Relaxed structures: Sc2SbSe

In Sc2SbSe, every Se atom was replaced by S or Te. Each began in the structure of Sc2SbSe, and the atoms and the lattice relaxed within its symmetry.

Sc2SbSe (R-3m), relaxed in AM05 (VASP):
{"group": "R-3m", "cell": {"a": 3.945, "c": 19.604}, "sites": [["Sb", "3a", 0, 0, 0], ["Sc", "6c", 0, 0, 0.2442], ["Se", "3b", 0, 0, 0.5]]}

Sc2SbSe (R-3m), relaxed in SOGGA (VASP):
{"group": "R-3m", "cell": {"a": 3.929, "c": 19.543}, "sites": [["Sb", "3a", 0, 0, 0], ["Sc", "6c", 0, 0, 0.2438], ["Se", "3b", 0, 0, 0.5]]}

Sc2SbSe (R-3m), relaxed in LDA (CP2K):
{"group": "R-3m", "cell": {"a": 3.904, "c": 19.374}, "sites": [["Sb", "3a", 0, 0, 0], ["Sc", "6c", 0, 0, 0.2442], ["Se", "3b", 0, 0, 0.5]]}

Sc2SbS (R-3m), relaxed in AM05 (VASP):
{"group": "R-3m", "cell": {"a": 3.815, "c": 19.513}, "sites": [["S", "3b", 0, 0, 0.5], ["Sb", "3a", 0, 0, 0], ["Sc", "6c", 0, 0, 0.2385]]}

Sc2SbS (R-3m), relaxed in SOGGA (VASP):
{"group": "R-3m", "cell": {"a": 3.797, "c": 19.481}, "sites": [["S", "3b", 0, 0, 0.5], ["Sb", "3a", 0, 0, 0], ["Sc", "6c", 0, 0, 0.2382]]}

Sc2SbTe (R-3m), relaxed in AM05 (VASP):
{"group": "R-3m", "cell": {"a": 4.108, "c": 20.175}, "sites": [["Sb", "3a", 0, 0, 0], ["Sc", "6c", 0, 0, 0.2535], ["Te", "3b", 0, 0, 0.5]]}

Sc2SbTe (R-3m), relaxed in SOGGA (VASP):
{"group": "R-3m", "cell": {"a": 4.092, "c": 20.087}, "sites": [["Sb", "3a", 0, 0, 0], ["Sc", "6c", 0, 0, 0.2532], ["Te", "3b", 0, 0, 0.5]]}

Sc2SbTe (R-3m), relaxed in LDA (CP2K):
{"group": "R-3m", "cell": {"a": 4.068, "c": 19.967}, "sites": [["Sb", "3a", 0, 0, 0], ["Sc", "6c", 0, 0, 0.2537], ["Te", "3b", 0, 0, 0.5]]}

Sc2SbTe (R-3m), held on the lattice of Sc2SbSe, relaxed in r2SCAN (our DFT code):
{"group": "R-3m", "cell": {"a": 4.004, "c": 19.751}, "sites": [["Sb", "3a", 0, 0, 0], ["Sc", "6c", 0, 0, 0.2529], ["Te", "3b", 0, 0, 0.5]]}

Sc2SbTe (R-3m), held on the lattice of Sc2SbSe, relaxed in PBEsol (our DFT code):
{"group": "R-3m", "cell": {"a": 3.943, "c": 19.566}, "sites": [["Sb", "3a", 0, 0, 0], ["Sc", "6c", 0, 0, 0.2523], ["Te", "3b", 0, 0, 0.5]]}

Sc2SbTe (R-3m), held on the lattice of Sc2SbSe, relaxed in AM05 (VASP):
{"group": "R-3m", "cell": {"a": 3.945, "c": 19.6}, "sites": [["Sb", "3a", 0, 0, 0], ["Sc", "6c", 0, 0, 0.2523], ["Te", "3b", 0, 0, 0.5]]}

Sc2SbTe (R-3m), held on the lattice of Sc2SbSe, relaxed in SOGGA (VASP):
{"group": "R-3m", "cell": {"a": 3.929, "c": 19.543}, "sites": [["Sb", "3a", 0, 0, 0], ["Sc", "6c", 0, 0, 0.252], ["Te", "3b", 0, 0, 0.5]]}

Sc2SbTe (R-3m), held on the lattice of Sc2SbSe, relaxed in HSE06 (our DFT code):
{"group": "R-3m", "cell": {"a": 3.989, "c": 19.679}, "sites": [["Sb", "3a", 0, 0, 0], ["Sc", "6c", 0, 0, 0.253], ["Te", "3b", 0, 0, 0.5]]}
